Magnetic moments of Na2Y2Mn3O10 (I4/mmm)

The starting structure is that of Na2Gd2Ti3O10 (I4/mmm), with Ti replaced by Mn, and Gd replaced by Y.

VASP relaxed the atoms and the lattice in PBE+U, with PBE PAW potentials (O, Na_pv, Mn_pv, Y_sv), a 520 eV cutoff, Gaussian smearing of 0.05 eV, U = 3.9 eV on Mn d and 6×6×6 k-points along the computed cell's own vectors. r2SCAN was run once at that geometry, with no U, from the same starting spins. The spins are collinear and spin–orbit coupling is left out, so no moment has an orbital part. An atom's moment is the part within a sphere round it, so the atoms' moments needn't add up to the cell's. In a test, such moments on V to Ni lay typically 0.2 to 0.4 μB from measured ordered moments. In a test, a search of spin orders like the one below ended with antiparallel spins for three in four known antiferromagnets, and with parallel ones for seven in eight ferromagnets.

Computing times, on virtual CPUs of a shared server
Method | k-points | Work | Runs | Total CPU time
PBE+U (VASP) | 6×6×6 | 1 cell of 17 atoms, relaxed | 5 | 4.2 h
r2SCAN (VASP) | 6×6×6 | 1 cell of 17 atoms, fixed geometry | 1 | 74 min
A total includes any relaxation, mostly from another method's geometry, and further runs for band edges, spin states, other properties or references, whose cells and meshes can differ.

A machine-learned potential finds that the relaxed structure, once disturbed, distorts and gains about 42 meV per atom or more. In a metal, r2SCAN tends to overstate moments. The PBE+U formation energy is against the pure elements, each relaxed by the same method but with no U on Mn. It includes the fitted corrections of Wang et al. (2021) that the Materials Project uses: −0.687 eV for each O and −1.668 eV for each Mn. In a test on known compounds, such values lay typically 0.05 eV per atom from measured enthalpies, and over 0.18 in one case of ten. It doesn't show whether the crystal is stable against other compounds.

The crystal is tetragonal (I4/mmm). Its 17-atom cell in extended XYZ format, in Å:
17
Lattice="0 -3.7387 0 -3.7387 0 0 1.8694 -1.8694 -13.9633" pbc="T T T"
O 0 -1.869 -3.616
O -1.869 -3.739 -3.616
O -1.869 -3.739 -10.347
O 0 -1.869 -10.347
O 0 -3.739 -5.758
O -1.869 -1.869 -8.205
O 0 -1.869 0
O -1.869 -1.869 -12.09
O 0 -3.739 -1.873
O -1.869 0 0
Na 0 -3.739 -8.07
Na -1.869 -1.869 -5.893
Mn 0 -3.739 -4.003
Mn -1.869 -1.869 -9.96
Mn 0 0 0
Y 0 -3.739 -11.885
Y -1.869 -1.869 -2.078

Spin moments in μB, in the same order of atoms:
PBE+U: −0.05 −0.05 −0.05 −0.05 0.02 0.02 0.00 −0.03 −0.03 0.00 0.00 0.00 2.96 2.96 2.99 0.03 0.03
r2SCAN: 0.00 0.00 0.00 0.00 0.14 0.14 0.05 0.02 0.02 0.05 0.00 0.00 2.73 2.73 2.74 0.03 0.03

Property | Method and value
Net spin moment of the 17-atom cell | PBE+U gives 9.00 μB, r2SCAN gives 9.00 μB
Formation energy | PBE+U gives −2.418 eV/atom
Volume | PBE+U gives 11.48 Å³ per atom

In PBE+U the state given has parallel spins, and no gap or one of under 0.1 eV. Its spins started with sizes of 5 μB on Mn. The crystal was first relaxed from a start with parallel spins, and two other patterns of signs were then tried at that geometry. The first state is the one given. The nearest other had antiparallel spins that don't cancel, with a net moment of 2.83 μB for this cell, and lay 2 meV per atom of Mn above it. So small a difference leaves the true order open. The relaxation kept the symmetry of the atoms and their starting spins. Any distortions of under 0.02 Å were then averaged out.